Trigonal ZnTiCSe from first principles

This crystal was modelled from ZnTiCS (R3m; itself made from InAs by substitution) by replacing S by Se.

The geometry is from PBE (420 eV cutoff) under symmetry constraints. Values from the machine-learned potential SevenNet-l3i5 and r2SCAN follow a separate relaxation.

Computing times, on virtual CPUs of a shared Intel Xeon (Granite Rapids) server
Method | k-points | One run
PBE | 11×11×11 | 65 s on 1 CPU
r2SCAN | 11×11×11 | 2 min on 1 CPU
SevenNet-l3i5 | n/a | under 1 s on 1 CPU
One run is the wall time to compute the 4-atom cell from scratch, at fixed geometry with those k-points, plus any analysis of its bands, orbitals and charges, which differs between methods.

A machine-learned potential finds that this structure, once disturbed, distorts and gains at least 445 meV per atom. The formation energy's elemental references include diamond-cubic C.

The crystal is trigonal, R3m (No. 160, hexagonal axes), with a = 3.683 Å, c = 18.444 Å. Its sites are C 3a (0, 0, 0.9991); Se 3a (0, 0, 0.5030); Ti 3a (0, 0, 0.0983); Zn 3a (0, 0, 0.6496). Ti has 1 C at 1.83 and 3 Se at 2.50 Å; Zn has 3 C at 2.15 Å.

At 0 K, PBE finds no imaginary vibration at the zone centre.

Band gap (eV): PBE gives 0.39, r2SCAN gives 0.54
Formation energy (eV/atom): PBE gives −0.024, SevenNet-l3i5 gives 0.019, r2SCAN gives −0.141
Volume per atom (Å³): PBE gives 18.06, SevenNet-l3i5 gives 19.08, r2SCAN gives 17.74
Bulk modulus (GPa): PBE gives 54, SevenNet-l3i5 gives 46
Harmonic-mean electron mass (m_e): r2SCAN gives 0.960
Harmonic-mean hole mass (m_e): r2SCAN gives 0.82
Shear modulus (GPa): PBE gives 24, SevenNet-l3i5 gives 16
Highest TO phonon at Γ (cm⁻¹): PBE gives 791, SevenNet-l3i5 gives 775

In PBE the gap is indirect; the valence edge is mainly Ti d and C p; the conduction edge is mainly Ti d.